Relaxed structures: Pb3SeTe2

One point defect at a time was put into Pb3SeTe2: Te vacancy (site 2 of 3); Pb vacancy (next to 3 Se and 3 Te); Te interstitial. The perfect cell has 24 atoms. Its lattice was held, and the atoms relaxed.

Pb3SeTe2 (P-1), relaxed in PBEsol:
{"group": "P-1", "cell": {"a": 4.474, "b": 7.749, "c": 11.845, "alpha": 109.07, "beta": 100.82, "gamma": 90.11}, "sites": [["Pb", "2i", 0.0869, 0.2579, 0.1744], ["Pb", "2i", 0.2466, 0.7258, 0.4933], ["Pb", "2i", 0.4131, 0.2511, 0.8263], ["Se", "2i", 0.3343, 0.5023, 0.6684], ["Te", "1c", 0, 0.5, 0], ["Te", "1d", 0.5, 0, 0], ["Te", "2i", 0.1713, 0.0059, 0.3425]]}

Pb3SeTe2 (P-1), relaxed in r2SCAN:
{"group": "P-1", "cell": {"a": 4.534, "b": 7.854, "c": 12.004, "alpha": 70.97, "beta": 79.12, "gamma": 89.98}, "sites": [["Pb", "2i", 0.0874, 0.9162, 0.8258], ["Pb", "2i", 0.2468, 0.7666, 0.5065], ["Pb", "2i", 0.4133, 0.5752, 0.1735], ["Se", "2i", 0.3338, 0.1654, 0.3325], ["Te", "1c", 0, 0.5, 0], ["Te", "1d", 0.5, 0, 0], ["Te", "2i", 0.1708, 0.3359, 0.6585]]}

A neutral Te vacancy (site 2 of 3) in Pb3SeTe2 (P-1), 24-atom cell, relaxed in PBEsol:
23
Lattice="2.5832 4.481 -7.3103 -2.5826 4.4665 7.3016 9.0506 -2.2435 7.3119" pbc="T T T"
Te 1.292 4.477 -3.657
Pb 6.319 4.451 -1.687
Se 4.162 2.25 -1.23
Pb 2.165 4.553 -0.59
Te 0 2.237 -0.002
Pb 9.469 2.158 0.587
Se 7.472 4.461 1.228
Pb 5.315 2.26 1.684
Te 3.13 -0.011 2.453
Te 3.128 4.474 2.453
Pb 0.931 2.229 3.099
Pb 0.909 6.712 3.054
Te -1.291 4.47 3.649
Pb 8.12 0.001 4.209
Pb 8.142 4.466 4.245
Te 5.924 6.704 4.846
Te 5.921 2.241 4.855
Pb 3.715 4.488 5.61
Se 1.702 2.225 6.097
Pb -0.426 4.382 6.717
Pb 6.894 2.315 7.892
Se 4.767 4.472 8.512
Pb 2.754 2.209 8.999

A neutral Te vacancy (site 2 of 3) in Pb3SeTe2 (P-1), 24-atom cell, relaxed in r2SCAN:
23
Lattice="2.6139 4.5327 -7.4059 -2.6131 4.5354 7.4078 9.1748 -2.2648 7.4162" pbc="T T T"
Te 1.307 4.533 -3.702
Pb 6.409 4.508 -1.715
Se 4.239 2.278 -1.242
Pb 2.197 4.611 -0.596
Te 0 2.267 0
Pb 9.592 2.191 0.607
Se 7.55 4.524 1.253
Pb 5.38 2.294 1.727
Te 3.158 -0.007 2.481
Te 3.158 4.539 2.485
Pb 0.942 2.264 3.144
Pb 0.923 6.808 3.126
Te -1.306 4.535 3.704
Pb 8.233 0.005 4.273
Pb 8.253 4.529 4.294
Te 6.017 2.276 4.936
Te 6.017 6.799 4.934
Pb 3.774 4.55 5.687
Se 1.731 2.263 6.192
Pb -0.439 4.437 6.816
Pb 7.001 2.368 8.009
Se 4.831 4.542 8.633
Pb 2.788 2.255 9.138

A neutral Pb vacancy (next to 3 Se and 3 Te) in Pb3SeTe2 (P-1), 24-atom cell, relaxed in PBEsol:
23
Lattice="2.5832 4.481 -7.3103 -2.5826 4.4665 7.3016 9.0506 -2.2435 7.3119" pbc="T T T"
Te 1.322 4.44 -3.655
Pb 6.317 4.459 -1.639
Se 4.269 2.235 -1.302
Pb 2.227 4.451 -0.578
Te 0.001 2.219 0.006
Te 0.016 6.737 -0.038
Pb 9.325 2.226 0.647
Se 7.392 4.567 1.197
Te 3.159 0.055 2.485
Te 3.183 4.396 2.487
Pb 0.918 2.247 3.074
Pb 1.127 6.684 3.117
Pb 8.065 0.023 4.179
Pb 8.153 4.436 4.207
Te 5.87 2.238 4.775
Te 5.949 6.691 4.861
Pb 3.716 4.495 5.662
Se 1.717 2.224 6.123
Pb -0.37 4.5 6.701
Pb 6.687 2.259 7.829
Se 4.775 4.4 8.518
Pb 2.693 2.222 9.021
Te 7.758 2.252 10.95

A neutral Pb vacancy (next to 3 Se and 3 Te) in Pb3SeTe2 (P-1), 24-atom cell, relaxed in r2SCAN:
23
Lattice="2.6139 4.5327 -7.4059 -2.6131 4.5354 7.4078 9.1748 -2.2648 7.4162" pbc="T T T"
Te 1.309 4.528 -3.694
Pb 6.398 4.52 -1.654
Se 4.339 2.281 -1.326
Pb 2.258 4.492 -0.601
Te 0.037 2.244 0.012
Te 0.029 6.843 -0.041
Pb 9.454 2.224 0.647
Se 7.491 4.65 1.212
Te 3.176 0.036 2.536
Te 3.175 4.512 2.53
Pb 0.924 2.275 3.061
Pb 1.117 6.8 3.195
Te -1.308 4.547 3.738
Pb 8.161 0.02 4.175
Pb 8.251 4.511 4.284
Te 5.985 2.274 4.921
Te 6.036 6.8 4.957
Pb 3.768 4.548 5.705
Se 1.779 2.261 6.244
Pb -0.377 4.561 6.815
Pb 6.785 2.279 7.975
Se 4.877 4.449 8.639
Pb 2.726 2.246 9.129

A neutral Te interstitial in Pb3SeTe2 (P-1), 24-atom cell, relaxed in PBEsol:
25
Lattice="2.5832 4.481 -7.3103 -2.5826 4.4665 7.3016 9.0506 -2.2435 7.3119" pbc="T T T"
Pb 6.375 4.469 -1.715
Se 4.195 2.301 -1.33
Pb 2.187 4.49 -0.698
Te 0.357 1.99 0.3
Pb 9.327 2.119 0.621
Se 7.332 4.458 1.23
Pb 4.836 2.558 1.53
Te 7.025 0.622 2.171
Te 2.944 4.824 2.296
Te 3.114 0.036 2.492
Pb 0.742 6.868 3.02
Pb 1.016 2.239 3.298
Te 10.29 2.374 3.657
Te -1.281 4.496 3.681
Pb 8.017 4.479 4.194
Pb 8.347 -0.093 4.747
Te 5.936 2.211 4.742
Te 5.927 6.745 4.862
Pb 3.507 4.597 5.283
Se 1.786 2.165 6.164
Pb -0.272 4.239 6.733
Se 5.271 3.768 7.319
Te 9.033 4.423 7.268
Pb 7.074 1.75 8.007
Pb 2.875 2.319 8.982
